Relaxed structures: CdMgSSe

Biaxial strain was applied to CdMgSSe in the (11-20) plane. Positive strain is tensile. Indices refer to the conventional cell of the ordered crystal (P3m1). The atoms and the rest of the lattice relaxed, so that the only stress is the imposed one.

CdMgSSe (P3m1), +0.5% biaxial strain in the (11-20) plane, relaxed in PBE (GPAW):
{"group": "Cm", "cell": {"a": 7.336, "b": 4.193, "c": 13.758, "beta": 90.0}, "sites": [["Cd", "2a", 0.0001, 0, 0.2557], ["Cd", "2a", 0.3332, 0, 0.0083], ["Mg", "2a", 0.3336, 0, 0.4921], ["Mg", "2a", 0.4998, 0.5, 0.7443], ["S", "2a", 0.0014, 0, 0.4428], ["S", "2a", 0.332, 0, 0.195], ["Se", "2a", 0.0015, 0, 0.9342], ["Se", "2a", 0.3318, 0, 0.6816]]}

CdMgSSe (P3m1), +1% biaxial strain in the (11-20) plane, relaxed in PBE (GPAW):
{"group": "Cm", "cell": {"a": 7.373, "b": 4.173, "c": 13.826, "beta": 90.0}, "sites": [["Cd", "2a", 0.0002, 0, 0.2559], ["Cd", "2a", 0.3331, 0, 0.0085], ["Mg", "2a", 0.3338, 0, 0.4923], ["Mg", "2a", 0.4997, 0.5, 0.7447], ["S", "2a", 0.0026, 0, 0.4424], ["S", "2a", 0.3308, 0, 0.1947], ["Se", "2a", 0.0028, 0, 0.9341], ["Se", "2a", 0.3303, 0, 0.6814]]}

CdMgSSe (P3m1), +1.5% biaxial strain in the (11-20) plane, relaxed in PBE (GPAW):
{"group": "Cm", "cell": {"a": 7.409, "b": 4.153, "c": 13.895, "beta": 90.0}, "sites": [["Cd", "2a", 0.0003, 0, 0.256], ["Cd", "2a", 0.3329, 0, 0.0087], ["Mg", "2a", 0.334, 0, 0.4926], ["Mg", "2a", 0.4996, 0.5, 0.745], ["S", "2a", 0.0038, 0, 0.4421], ["S", "2a", 0.3296, 0, 0.1944], ["Se", "2a", 0.0041, 0, 0.934], ["Se", "2a", 0.329, 0, 0.6812]]}

CdMgSSe (P3m1), +1.5% biaxial strain in the (11-20) plane, other dimensions held, relaxed in PBE (GPAW):
{"group": "Cm", "cell": {"a": 7.409, "b": 4.214, "c": 13.895, "beta": 90.0}, "sites": [["Cd", "2a", 0.0001, 0, 0.2555], ["Cd", "2a", 0.3331, 0, 0.0083], ["Mg", "2a", 0.3337, 0, 0.4923], ["Mg", "2a", 0.4998, 0.5, 0.7447], ["S", "2a", 0.0019, 0, 0.4422], ["S", "2a", 0.3315, 0, 0.1947], ["Se", "2a", 0.002, 0, 0.9346], ["Se", "2a", 0.3312, 0, 0.6817]]}
